Relaxed structures: Cu2ZnSnSSe3

A uniaxial stress strained Cu2ZnSnSSe3 along [001]. Positive strain is tensile. Indices refer to the conventional cell of the ordered crystal (P1). On the tetragonal axes of the simpler crystal in which S and Se aren't told apart, [001] is of the type <111>. The atoms and the rest of the lattice relaxed, so that the only stress is the imposed one.

Cu2ZnSnSSe3 (P1), -0.5% uniaxial strain along [001], relaxed in r2SCAN (VASP):
8
Lattice="-2.2725 5.1515 0.003 -2.287 -1.0371 5.0462 6.8418 -0.0084 -0.012" pbc="T T T"
Cu 0.009 0.089 0.094
Se 3.371 3.174 0.537
Cu 1.092 3.48 1.281
S 0.081 1.531 1.849
Sn -2.247 2.046 2.498
Se 3.408 -0.14 3.157
Zn 1.124 0.545 3.707
Se -2.271 3.65 4.515

Cu2ZnSnSSe3 (P1), -0.5% uniaxial strain along [001], relaxed in PBEsol (VASP):
8
Lattice="-2.2575 5.1219 0.0048 -2.2709 -1.029 5.0141 6.8006 -0.0067 -0.0085" pbc="T T T"
Cu 0.007 0.093 0.093
Se 3.34 3.178 0.523
Cu 1.09 3.462 1.276
S 0.103 1.522 1.825
Sn -2.231 2.036 2.48
Se 3.388 -0.161 3.143
Zn 1.117 0.541 3.689
Se -2.261 3.635 4.512

Cu2ZnSnSSe3 (P1), -1% uniaxial strain along [001], relaxed in r2SCAN (VASP):
8
Lattice="-2.266 5.162 0.0033 -2.2807 -1.0391 5.0573 6.8075 -0.0148 -0.0203" pbc="T T T"
Cu 0.005 0.094 0.095
Se 3.353 3.175 0.529
Cu 1.08 3.484 1.28
S 0.08 1.532 1.852
Sn -2.243 2.052 2.504
Se 3.389 -0.146 3.155
Zn 1.112 0.542 3.714
Se -2.268 3.654 4.522

Cu2ZnSnSSe3 (P1), -1% uniaxial strain along [001], relaxed in PBEsol (VASP):
8
Lattice="-2.2511 5.133 0.0053 -2.2649 -1.0309 5.025 6.7665 -0.0131 -0.017" pbc="T T T"
Cu 0.004 0.096 0.095
Se 3.322 3.179 0.515
Cu 1.077 3.467 1.276
S 0.101 1.523 1.827
Sn -2.227 2.042 2.486
Se 3.369 -0.167 3.142
Zn 1.105 0.539 3.694
Se -2.257 3.64 4.519

Cu2ZnSnSSe3 (P1), -1.5% uniaxial strain along [001], relaxed in r2SCAN (VASP):
8
Lattice="-2.2596 5.1729 0.0036 -2.2748 -1.0412 5.0682 6.7731 -0.0213 -0.029" pbc="T T T"
Cu 0.002 0.101 0.096
Se 3.335 3.177 0.521
Cu 1.068 3.486 1.28
S 0.078 1.532 1.856
Sn -2.24 2.058 2.509
Se 3.37 -0.152 3.151
Zn 1.099 0.537 3.722
Se -2.265 3.657 4.53

Cu2ZnSnSSe3 (P1), -1.5% uniaxial strain along [001], relaxed in PBEsol (VASP):
8
Lattice="-2.2446 5.1441 0.0055 -2.2589 -1.0331 5.0358 6.7323 -0.0194 -0.0255" pbc="T T T"
Cu 0.001 0.101 0.097
Se 3.305 3.181 0.507
Cu 1.065 3.47 1.276
S 0.099 1.524 1.831
Sn -2.224 2.048 2.493
Se 3.35 -0.173 3.139
Zn 1.092 0.536 3.7
Se -2.253 3.645 4.526

Cu2ZnSnSSe3 (P1), -1.5% uniaxial strain along [001], other dimensions held, relaxed in r2SCAN (VASP):
8
Lattice="-2.245 5.1416 0.0027 -2.2588 -1.0352 5.0359 6.7731 -0.0022 -0.0035" pbc="T T T"
Cu 0.003 0.098 0.097
Se 3.345 3.173 0.535
Cu 1.082 3.477 1.284
S 0.092 1.528 1.847
Sn -2.224 2.044 2.493
Se 3.383 -0.141 3.154
Zn 1.114 0.545 3.708
Se -2.238 3.641 4.507

Cu2ZnSnSSe3 (P1), -1.5% uniaxial strain along [001], other dimensions held, relaxed in PBEsol (VASP):
8
Lattice="-2.2299 5.1107 0.0039 -2.2429 -1.0275 5.0033 6.7323 0 0" pbc="T T T"
Cu 0.002 0.097 0.097
Se 3.315 3.175 0.521
Cu 1.079 3.46 1.28
S 0.112 1.518 1.822
Sn -2.209 2.033 2.475
Se 3.363 -0.161 3.141
Zn 1.106 0.542 3.686
Se -2.226 3.626 4.503
